Relaxed structures: Ge7Si3

Biaxial strain was applied to Ge7Si3 in the (0001) plane. Positive strain is tensile. Indices refer to the conventional cell of the ordered crystal (R3m). On the cubic axes of the simpler crystal in which Si and Ge aren't told apart, (0001) is of the type {111}. The atoms and the rest of the lattice relaxed, so that the only stress is the imposed one.

Ge7Si3 (R3m), relaxed in PBEsol (GPAW):
{"group": "R3m", "cell": {"a": 3.965, "c": 48.557}, "sites": [["Ge", "3a", 0, 0, 0.0498], ["Ge", "3a", 0, 0, 0.2009], ["Ge", "3a", 0, 0, 0.4004], ["Ge", "3a", 0, 0, 0.4512], ["Ge", "3a", 0, 0, 0.6485], ["Ge", "3a", 0, 0, 0.8501], ["Ge", "3a", 0, 0, 0.9992], ["Si", "3a", 0, 0, 0.2505], ["Si", "3a", 0, 0, 0.5989], ["Si", "3a", 0, 0, 0.8006]]}

Ge7Si3 (R3m), -3% biaxial strain in the (0001) plane, relaxed in PBEsol (GPAW):
{"group": "Cm", "cell": {"a": 6.661, "b": 3.844, "c": 16.548, "beta": 97.72}, "sites": [["Ge", "2a", 0.0004, 0, 0.001], ["Ge", "2a", 0.0493, 0.5, 0.6478], ["Ge", "2a", 0.0992, 0.5, 0.7974], ["Ge", "2a", 0.1503, 0, 0.451], ["Ge", "2a", 0.2987, 0.5, 0.3961], ["Ge", "2a", 0.3519, 0, 0.0557], ["Ge", "2a", 0.4506, 0.5, 0.8519], ["Si", "2a", 0.199, 0, 0.5971], ["Si", "2a", 0.2499, 0.5, 0.2496], ["Si", "2a", 0.4008, 0, 0.2023]]}

Ge7Si3 (R3m), -1.5% biaxial strain in the (0001) plane, relaxed in PBEsol (GPAW):
{"group": "Cm", "cell": {"a": 6.764, "b": 3.904, "c": 16.445, "beta": 97.89}, "sites": [["Ge", "2a", 0.0006, 0, 0.0017], ["Ge", "2a", 0.049, 0.5, 0.6472], ["Ge", "2a", 0.0994, 0.5, 0.7981], ["Ge", "2a", 0.1501, 0, 0.4504], ["Ge", "2a", 0.2989, 0.5, 0.3967], ["Ge", "2a", 0.3517, 0, 0.0551], ["Ge", "2a", 0.4504, 0.5, 0.8513], ["Si", "2a", 0.1992, 0, 0.5977], ["Si", "2a", 0.2497, 0.5, 0.249], ["Si", "2a", 0.401, 0, 0.2029]]}

Ge7Si3 (R3m), +1.5% biaxial strain in the (0001) plane, relaxed in PBEsol (GPAW):
{"group": "Cm", "cell": {"a": 6.97, "b": 4.023, "c": 16.258, "beta": 98.22}, "sites": [["Ge", "2a", 0.05, 0, 0.1499], ["Ge", "2a", 0.1487, 0.5, 0.946], ["Ge", "2a", 0.2007, 0, 0.602], ["Ge", "2a", 0.3503, 0.5, 0.5508], ["Ge", "2a", 0.4002, 0, 0.2007], ["Ge", "2a", 0.4514, 0, 0.354], ["Ge", "2a", 0.499, 0.5, 0.9971], ["Si", "2a", 0.0987, 0.5, 0.7961], ["Si", "2a", 0.2506, 0, 0.7519], ["Si", "2a", 0.3005, 0.5, 0.4014]]}

Ge7Si3 (R3m), +3% biaxial strain in the (0001) plane, relaxed in PBEsol (GPAW):
{"group": "Cm", "cell": {"a": 7.073, "b": 4.082, "c": 16.167, "beta": 98.39}, "sites": [["Ge", "2a", 0.0502, 0, 0.1504], ["Ge", "2a", 0.1489, 0.5, 0.9466], ["Ge", "2a", 0.2005, 0, 0.6014], ["Ge", "2a", 0.3505, 0.5, 0.5515], ["Ge", "2a", 0.4, 0, 0.2001], ["Ge", "2a", 0.4516, 0, 0.3546], ["Ge", "2a", 0.4988, 0.5, 0.9964], ["Si", "2a", 0.0985, 0.5, 0.7955], ["Si", "2a", 0.2508, 0, 0.7524], ["Si", "2a", 0.3003, 0.5, 0.401]]}

Ge7Si3 (R3m), +3% biaxial strain in the (0001) plane, other dimensions held, relaxed in PBEsol (GPAW):
{"group": "Cm", "cell": {"a": 7.073, "b": 4.082, "c": 16.351, "beta": 98.32}, "sites": [["Ge", "2a", 0.0011, 0, 0.0033], ["Ge", "2a", 0.0486, 0.5, 0.6457], ["Ge", "2a", 0.0999, 0.5, 0.7996], ["Ge", "2a", 0.1496, 0, 0.4488], ["Ge", "2a", 0.2994, 0.5, 0.3983], ["Ge", "2a", 0.3512, 0, 0.0537], ["Ge", "2a", 0.45, 0.5, 0.8499], ["Si", "2a", 0.1995, 0, 0.5986], ["Si", "2a", 0.2493, 0.5, 0.248], ["Si", "2a", 0.4014, 0, 0.2041]]}
